Relaxed structures: Hg3Zn2CdS3Se3

One point defect at a time was put into Hg3Zn2CdS3Se3: S vacancy (next to 1 Cd and 3 Hg); Hg-on-Se antisite; S-on-Se antisite. The perfect cell has 36 atoms. Its lattice was held, and the atoms relaxed.

A neutral S vacancy (next to 1 Cd and 3 Hg) in Hg3Zn2CdS3Se3 (P31m), 36-atom cell, relaxed in r2SCAN:
{"group": "R3m", "cell": {"a": 12.448, "c": 20.347}, "sites": [["Cd", "3a", 0, 0, 0.1039], ["Cd", "3a", 0, 0, 0.4352], ["Cd", "3a", 0, 0, 0.8155], ["Hg", "9b", 0.0807, 0.1613, 0.6185], ["Hg", "9b", 0.0951, 0.5476, 0.618], ["Hg", "9b", 0.1033, 0.5517, 0.9421], ["S", "3a", 0, 0, 0.3103], ["S", "3a", 0, 0, 0.9772], ["S", "18c", 0.0024, 0.3204, 0.6581], ["Se", "9b", 0.0917, 0.5459, 0.4837], ["Se", "9b", 0.0969, 0.5484, 0.8102], ["Se", "9b", 0.1034, 0.5517, 0.1511], ["Zn", "18c", 0.0026, 0.3399, 0.1062]]}

A neutral S vacancy (next to 1 Cd and 3 Hg) in Hg3Zn2CdS3Se3 (P31m), 36-atom cell, relaxed in PBEsol:
{"group": "R3m", "cell": {"a": 12.357, "c": 20.17}, "sites": [["Cd", "3a", 0, 0, 0.1427], ["Cd", "3a", 0, 0, 0.4389], ["Cd", "3a", 0, 0, 0.7687], ["Hg", "9b", 0.081, 0.162, 0.952], ["Hg", "9b", 0.0981, 0.549, 0.9508], ["Hg", "9b", 0.1034, 0.5517, 0.2768], ["S", "3a", 0, 0, 0.3125], ["S", "3a", 0, 0, 0.6438], ["S", "18c", 0.003, 0.3209, 0.991], ["Se", "9b", 0.092, 0.546, 0.8168], ["Se", "9b", 0.097, 0.5485, 0.1444], ["Se", "9b", 0.1039, 0.552, 0.4848], ["Zn", "18c", 0.0031, 0.3399, 0.4394]]}

A neutral Hg-on-Se antisite in Hg3Zn2CdS3Se3 (P31m), 36-atom cell, relaxed in r2SCAN:
36
Lattice="6.7823 -7.1868 0 -6.7823 -3.5934 6.2239 -6.7823 -3.5934 -6.2239" pbc="T T T"
S -4.34 -6.308 -6.121
Hg -2.645 -8.729 -5.628
Cd -0.316 -9.505 -4.283
Hg -3.661 -4.732 -4.279
Se -7.552 -4.951 -4.208
S -4.375 -9.784 -3.8
Hg 3.121 -8.301 -2.191
Zn -6.759 -5.901 -2.095
S -4.434 -5.917 -2.087
Hg -3.417 -8.251 -2.034
Se -0.77 -8.254 -1.965
Zn 0.131 -5.949 -2.023
Se -7.611 -8.213 -1.947
S 2.442 -5.918 -1.747
Hg -6.984 -11.461 -0.895
Hg -3.53 -11.88 -0.169
Zn 0.023 -9.609 -0.086
Se -7.63 -4.722 -0.12
Se -0.804 -4.741 -0.086
S -4.434 -2.421 -0.068
Hg -3.443 -4.787 -0.007
Zn 0.131 -2.461 -0.009
S -4.29 -9.442 0.135
Zn -6.52 -8.998 0.063
S -4.471 -13.099 1.941
Se -0.828 -8.581 1.989
Hg 3.366 -8.487 1.979
Se -7.65 -8.524 2.132
Cd -6.788 -6.002 2.098
S -4.232 -6.009 2.109
Cd -0.049 -6.014 2.118
Hg -3.5 -8.472 2.388
Zn 0.262 -9.929 3.675
S -4.29 -2.583 4.095
Se -7.65 -4.771 4.299
Hg -3.5 -5.019 4.381

A neutral Hg-on-Se antisite in Hg3Zn2CdS3Se3 (P31m), 36-atom cell, relaxed in PBEsol:
36
Lattice="6.7235 -7.1342 0 -6.7235 -3.5671 6.1784 -6.7235 -3.5671 -6.1784" pbc="T T T"
S -4.269 -6.264 -6.09
Hg -2.681 -8.622 -5.66
Cd -0.356 -9.411 -4.294
Se -7.485 -4.9 -4.189
Hg -3.622 -4.713 -4.227
S -4.27 -9.683 -3.823
Hg 3.102 -8.251 -2.151
S -4.385 -5.884 -2.064
Zn -6.697 -5.848 -2.086
Hg -3.395 -8.206 -1.979
Se -0.762 -8.19 -1.969
Zn 0.146 -5.899 -1.997
Se -7.539 -8.156 -1.95
S 2.455 -5.862 -1.74
Hg -6.954 -11.383 -0.88
Hg -3.514 -11.837 -0.092
Zn 0.026 -9.538 -0.097
Se -7.575 -4.687 -0.12
Se -0.788 -4.717 -0.067
S -4.385 -2.405 -0.056
Hg -3.415 -4.752 -0.008
Zn 0.146 -2.455 -0.009
S -4.264 -9.397 0.13
Zn -6.482 -8.928 0.071
S -4.462 -13.023 1.962
Se -0.816 -8.502 1.97
Hg 3.328 -8.452 1.999
Se -7.594 -8.448 2.134
Cd -6.721 -5.95 2.068
S -4.192 -5.962 2.089
Cd -0.001 -5.977 2.114
Hg -3.47 -8.4 2.335
Zn 0.241 -9.866 3.648
S -4.264 -2.548 4.084
Hg -3.47 -4.957 4.323
Se -7.594 -4.759 4.264

A neutral S-on-Se antisite in Hg3Zn2CdS3Se3 (P31m), 36-atom cell, relaxed in r2SCAN:
36
Lattice="6.7823 -7.1868 0 -6.7823 -3.5934 6.2239 -6.7823 -3.5934 -6.2239" pbc="T T T"
S -4.177 -9.57 -4.171
Cd -0.002 -9.547 -4.211
Se -7.546 -4.925 -4.151
Hg -3.426 -4.829 -4.144
S -11.206 -5.977 -2.061
Zn -6.728 -5.997 -2.074
S -4.399 -5.994 -2.073
Zn 0.064 -5.989 -2.074
Hg -3.427 -8.371 -2.027
Hg 3.356 -8.371 -2.039
Se -0.763 -8.316 -1.96
Se -7.55 -8.33 -1.947
S -7.541 -11.903 -0.13
Hg 3.438 -4.759 -0.056
Se -7.54 -4.722 -0.12
Se -0.768 -4.715 -0.133
Hg -3.402 -11.957 -0.037
Zn -6.763 -9.67 -0.013
S -11.164 -9.593 -0.002
S -4.423 -9.6 -0.003
Zn 0.055 -9.579 0.007
Hg -3.428 -4.771 -0.035
S -4.399 -2.394 0.005
Zn 0.064 -2.396 0.001
Se -7.548 -8.553 2.062
Se -0.768 -8.522 2.091
Hg -3.43 -8.434 2.058
Hg 3.355 -8.433 2.087
S -11.012 -5.985 2.069
Cd -6.76 -5.997 2.089
S -4.212 -5.991 2.077
Cd 0.049 -5.981 2.062
S -4.381 -9.576 4.158
Zn 0.02 -9.528 4.219
Hg -3.43 -4.753 4.184
Se -7.548 -4.696 4.289

A neutral S-on-Se antisite in Hg3Zn2CdS3Se3 (P31m), 36-atom cell, relaxed in PBEsol:
36
Lattice="6.7235 -7.1342 0 -6.7235 -3.5671 6.1784 -6.7235 -3.5671 -6.1784" pbc="T T T"
Cd 0 -9.477 -4.18
S -4.14 -9.5 -4.14
Se -7.482 -4.884 -4.121
Hg -3.404 -4.791 -4.115
Zn -6.668 -5.953 -2.059
S -4.35 -5.95 -2.059
Zn 0.065 -5.945 -2.058
Hg -3.406 -8.311 -2.015
Se -0.759 -8.258 -1.95
Hg 3.319 -8.309 -2.027
S -11.097 -5.935 -2.047
Se -7.487 -8.272 -1.936
S -7.477 -11.819 -0.123
Se -7.477 -4.689 -0.115
Se -0.764 -4.683 -0.127
Hg 3.407 -4.727 -0.05
Hg -3.383 -11.87 -0.035
Zn -6.703 -9.6 -0.012
S -11.055 -9.525 -0.001
S -4.374 -9.528 -0.003
Zn 0.055 -9.509 0.007
Hg -3.408 -4.736 -0.034
S -4.35 -2.376 0.004
Zn 0.065 -2.38 0.001
Se -7.483 -8.484 2.047
Hg -3.409 -8.369 2.046
Cd 0.048 -5.938 2.047
Se -0.763 -8.455 2.076
Hg 3.317 -8.368 2.071
Cd -6.7 -5.952 2.072
S -10.912 -5.942 2.054
S -4.172 -5.946 2.061
S -4.332 -9.505 4.129
Zn 0.02 -9.458 4.189
Hg -3.409 -4.721 4.152
Se -7.483 -4.664 4.252
